Relaxed structures: Ni7Zn

In Ni7Zn, every Zn atom was replaced by Mg, Cd or Hg. Each began in the structure of Ni7Zn, and the atoms and the lattice relaxed within its symmetry.

Ni7Zn (Fm-3m), spin-polarized, relaxed in TM (VASP):
{"group": "Fm-3m", "cell": {"a": 6.977}, "sites": [["Ni", "4a", 0, 0, 0], ["Ni", "24d", 0, 0.25, 0.25], ["Zn", "4b", 0, 0, 0.5]]}

Ni7Mg (Fm-3m), spin-polarized, relaxed in r2SCAN (VASP) (doubtful):
{"group": "Fm-3m", "cell": {"a": 7.069}, "sites": [["Mg", "4b", 0, 0, 0.5], ["Ni", "4a", 0, 0, 0], ["Ni", "24d", 0, 0.25, 0.25]]}

Ni7Mg (Fm-3m), spin-polarized, relaxed in TM (VASP):
{"group": "Fm-3m", "cell": {"a": 7.042}, "sites": [["Mg", "4b", 0, 0, 0.5], ["Ni", "4a", 0, 0, 0], ["Ni", "24d", 0, 0.25, 0.25]]}

Ni7Cd (Fm-3m), spin-polarized, relaxed in r2SCAN (VASP) (doubtful):
{"group": "Fm-3m", "cell": {"a": 7.185}, "sites": [["Cd", "4b", 0, 0, 0.5], ["Ni", "4a", 0, 0, 0], ["Ni", "24d", 0, 0.25, 0.25]]}

Ni7Cd (Fm-3m), spin-polarized, relaxed in TM (VASP):
{"group": "Fm-3m", "cell": {"a": 7.151}, "sites": [["Cd", "4b", 0, 0, 0.5], ["Ni", "4a", 0, 0, 0], ["Ni", "24d", 0, 0.25, 0.25]]}

Ni7Hg (Fm-3m), spin-polarized, relaxed in PBEsol (VASP):
{"group": "Fm-3m", "cell": {"a": 7.179}, "sites": [["Hg", "4b", 0, 0, 0.5], ["Ni", "4a", 0, 0, 0], ["Ni", "24d", 0, 0.25, 0.25]]}

Ni7Hg (Fm-3m), spin-polarized, relaxed in TM (VASP):
{"group": "Fm-3m", "cell": {"a": 7.189}, "sites": [["Hg", "4b", 0, 0, 0.5], ["Ni", "4a", 0, 0, 0], ["Ni", "24d", 0, 0.25, 0.25]]}

Ni7Cd (Fm-3m), held on the lattice of Ni7Zn, spin-polarized, relaxed in PBEsol (VASP):
{"group": "Fm-3m", "cell": {"a": 6.974}, "sites": [["Cd", "4b", 0, 0, 0.5], ["Ni", "4a", 0, 0, 0], ["Ni", "24d", 0, 0.25, 0.25]]}

Ni7Cd (Fm-3m), held on the lattice of Ni7Zn, spin-polarized, relaxed in r2SCAN (VASP) (doubtful):
{"group": "Fm-3m", "cell": {"a": 7.008}, "sites": [["Cd", "4b", 0, 0, 0.5], ["Ni", "4a", 0, 0, 0], ["Ni", "24d", 0, 0.25, 0.25]]}

Ni7Cd (Fm-3m), held on the lattice of Ni7Zn, spin-polarized, relaxed in TM (VASP):
{"group": "Fm-3m", "cell": {"a": 6.977}, "sites": [["Cd", "4b", 0, 0, 0.5], ["Ni", "4a", 0, 0, 0], ["Ni", "24d", 0, 0.25, 0.25]]}
